Relaxed structures: NbNO

Biaxial strain was applied to NbNO in the (001) plane. Positive strain is tensile. The atoms and the rest of the lattice relaxed, so that the only stress is the imposed one.

NbNO (I41md), relaxed in PBEsol (GPAW):
{"group": "I4_1md", "cell": {"a": 3.904, "c": 10.173}, "sites": [["N", "4a", 0, 0, 0.0468], ["Nb", "4a", 0, 0, 0.2349], ["O", "4a", 0, 0, 0.4683]]}

NbNO (I41md), relaxed in AM05 (SIESTA):
{"group": "I4_1md", "cell": {"a": 3.919, "c": 10.241}, "sites": [["N", "4a", 0, 0, 0.0465], ["Nb", "4a", 0, 0, 0.2341], ["O", "4a", 0, 0, 0.4693]]}

NbNO (I41md), -1.5% biaxial strain in the (001) plane, relaxed in PBEsol (GPAW):
{"group": "I4_1md", "cell": {"a": 3.845, "c": 10.416}, "sites": [["N", "4a", 0, 0, 0.0501], ["Nb", "4a", 0, 0, 0.236], ["O", "4a", 0, 0, 0.4639]]}

NbNO (I41md), -1.5% biaxial strain in the (001) plane, relaxed in AM05 (SIESTA):
{"group": "I4_1md", "cell": {"a": 3.861, "c": 10.485}, "sites": [["N", "4a", 0, 0, 0.0498], ["Nb", "4a", 0, 0, 0.2349], ["O", "4a", 0, 0, 0.4653]]}

NbNO (I41md), +1.5% biaxial strain in the (001) plane, relaxed in PBEsol (GPAW):
{"group": "I4_1md", "cell": {"a": 3.962, "c": 9.963}, "sites": [["N", "4a", 0, 0, 0.0442], ["Nb", "4a", 0, 0, 0.2352], ["O", "4a", 0, 0, 0.4706]]}

NbNO (I41md), +1.5% biaxial strain in the (001) plane, relaxed in AM05 (SIESTA):
{"group": "I4_1md", "cell": {"a": 3.978, "c": 10.02}, "sites": [["N", "4a", 0, 0, 0.0439], ["Nb", "4a", 0, 0, 0.2348], ["O", "4a", 0, 0, 0.4714]]}

NbNO (I41md), +3% biaxial strain in the (001) plane, relaxed in PBEsol (GPAW):
{"group": "I4_1md", "cell": {"a": 4.021, "c": 9.774}, "sites": [["N", "4a", 0, 0, 0.0419], ["Nb", "4a", 0, 0, 0.2361], ["O", "4a", 0, 0, 0.4721]]}

NbNO (I41md), +3% biaxial strain in the (001) plane, relaxed in PBE (VASP):
{"group": "I4_1md", "cell": {"a": 4.051, "c": 9.984}, "sites": [["N", "4a", 0, 0, 0.0435], ["Nb", "4a", 0, 0, 0.2344], ["O", "4a", 0, 0, 0.4721]]}

NbNO (I41md), +3% biaxial strain in the (001) plane, relaxed in AM05 (SIESTA):
{"group": "I4_1md", "cell": {"a": 4.037, "c": 9.832}, "sites": [["N", "4a", 0, 0, 0.0417], ["Nb", "4a", 0, 0, 0.2358], ["O", "4a", 0, 0, 0.4726]]}

NbNO (I41md), +3% biaxial strain in the (001) plane, other dimensions held, relaxed in PBEsol (GPAW):
{"group": "I4_1md", "cell": {"a": 4.021, "c": 10.175}, "sites": [["N", "4a", 0, 0, 0.0465], ["Nb", "4a", 0, 0, 0.2335], ["O", "4a", 0, 0, 0.47]]}

NbNO (I41md), +3% biaxial strain in the (001) plane, other dimensions held, relaxed in AM05 (SIESTA):
{"group": "I4_1md", "cell": {"a": 4.037, "c": 10.24}, "sites": [["N", "4a", 0, 0, 0.0461], ["Nb", "4a", 0, 0, 0.2331], ["O", "4a", 0, 0, 0.4708]]}
